Trigonal CoAuSn2 from first principles

This crystal was built from CoCuSn2 (P-3m1; itself made from SnCu by substitution) by replacing Cu by Au.

VASP relaxed the cell in PBEsol, with PBE PAW potentials (Co, Sn_d, Au), a 500 eV cutoff, Gaussian smearing of 0.1 eV. That geometry also served for r2SCAN (VASP). A copy was also relaxed with the machine-learned potential MACE-MPA-0.

Computing times, on virtual CPUs of a shared server
Method | k-points | One run
PBEsol (VASP) | 11×11×7 | 1.8 min on 1 CPU
r2SCAN (VASP) | 11×11×7 | 5.8 min on 2 CPUs
MACE-MPA-0 | n/a | under 1 s on 1 CPU
One run is the wall time to compute the 4-atom cell from scratch, at fixed geometry with those k-points, plus any analysis of its bands, orbitals and charges, which differs between methods.

The density of states is a broadened average over interpolated bands, and can be 20% or more from the value at the Fermi level itself. The properties listed below are for a state with no moment on Co. The Fermi velocity is from interpolated bands, which at times puts it 10 to 20% too low.

data_CoAuSn2
_symmetry_space_group_name_H-M 'P-3m1'
_symmetry_Int_Tables_number 164
_cell_length_a 4.066
_cell_length_b 4.066
_cell_length_c 5.286
_cell_angle_alpha 90
_cell_angle_beta 90
_cell_angle_gamma 120
loop_
_atom_site_label
_atom_site_fract_x
_atom_site_fract_y
_atom_site_fract_z
Co1 0 0 0
Au1 0 0 0.5
Sn1 0.3333 0.6667 0.2077

Property | Method and value
Formation energy (eV/atom) | PBEsol gives −0.188, MACE-MPA-0 gives −0.127
Volume per atom (Å³) | PBEsol gives 18.92, MACE-MPA-0 gives 19.83
Bulk modulus (GPa) | MACE-MPA-0 gives 98
Density of states at E_F (states/eV per atom) | PBEsol gives 0.55, r2SCAN gives 0.50
Shear modulus (GPa) | MACE-MPA-0 gives 39
Debye temperature from elasticity (K) | MACE-MPA-0 gives 240
Highest phonon at Γ (cm⁻¹) | PBEsol gives 230, MACE-MPA-0 gives 197
Mean Fermi velocity (10⁵ m/s) | PBEsol gives 6.2, r2SCAN gives 6.8

It has no band gap in PBEsol. Local-orbital PBE in the program CP2K disagrees on the formation energy, giving −0.004 eV/atom.

At 0 K, PBEsol finds no imaginary vibration at the zone centre.